Relaxed structures: InCuO

A uniaxial stress strained InCuO along [100]. Positive strain is tensile. Indices refer to the conventional cell of the ordered crystal (Aem2). The atoms and the rest of the lattice relaxed, so that the only stress is the imposed one.

InCuO (Aem2), relaxed in PBEsol (Quantum ESPRESSO) (doubtful):
{"group": "Aem2", "cell": {"a": 10.468, "b": 6.29, "c": 6.012}, "sites": [["Cu", "4b", 0.5, 0, 0.2374], ["Cu", "4c", 0.3163, 0.25, 0.5101], ["In", "4a", 0, 0, 0.2248], ["In", "4c", 0.2253, 0.25, 0.0641], ["O", "4c", 0.1934, 0.25, 0.7189], ["O", "4c", 0.4105, 0.25, 0.2448]]}

InCuO (Aem2), -0.5% uniaxial strain along [100], relaxed in PBEsol (Quantum ESPRESSO) (doubtful):
{"group": "Aem2", "cell": {"a": 10.403, "b": 6.321, "c": 6.02}, "sites": [["Cu", "4b", 0.5, 0, 0.2375], ["Cu", "4c", 0.3166, 0.25, 0.5099], ["In", "4a", 0, 0, 0.2253], ["In", "4c", 0.2252, 0.25, 0.0637], ["O", "4c", 0.1933, 0.25, 0.7189], ["O", "4c", 0.4111, 0.25, 0.2448]]}

InCuO (Aem2), -1% uniaxial strain along [100], relaxed in PBEsol (Quantum ESPRESSO) (doubtful):
{"group": "Aem2", "cell": {"a": 10.351, "b": 6.347, "c": 6.03}, "sites": [["Cu", "4b", 0.5, 0, 0.2381], ["Cu", "4c", 0.3166, 0.25, 0.5097], ["In", "4a", 0, 0, 0.2251], ["In", "4c", 0.2253, 0.25, 0.063], ["O", "4c", 0.1929, 0.25, 0.7189], ["O", "4c", 0.4117, 0.25, 0.2453]]}

InCuO (Aem2), -1.5% uniaxial strain along [100], relaxed in PBEsol (Quantum ESPRESSO) (doubtful):
{"group": "Aem2", "cell": {"a": 10.299, "b": 6.375, "c": 6.04}, "sites": [["Cu", "4b", 0.5, 0, 0.2388], ["Cu", "4c", 0.3166, 0.25, 0.5096], ["In", "4a", 0, 0, 0.2249], ["In", "4c", 0.2253, 0.25, 0.0624], ["O", "4c", 0.1926, 0.25, 0.7188], ["O", "4c", 0.4122, 0.25, 0.2456]]}

InCuO (Aem2), -1.5% uniaxial strain along [100], other dimensions held, relaxed in PBEsol (Quantum ESPRESSO) (doubtful):
{"group": "Aem2", "cell": {"a": 10.299, "b": 6.298, "c": 6.014}, "sites": [["Cu", "4b", 0.5, 0, 0.2348], ["Cu", "4c", 0.3169, 0.25, 0.5097], ["In", "4a", 0, 0, 0.2296], ["In", "4c", 0.2235, 0.25, 0.0639], ["O", "4c", 0.1929, 0.25, 0.7194], ["O", "4c", 0.4102, 0.25, 0.2425]]}
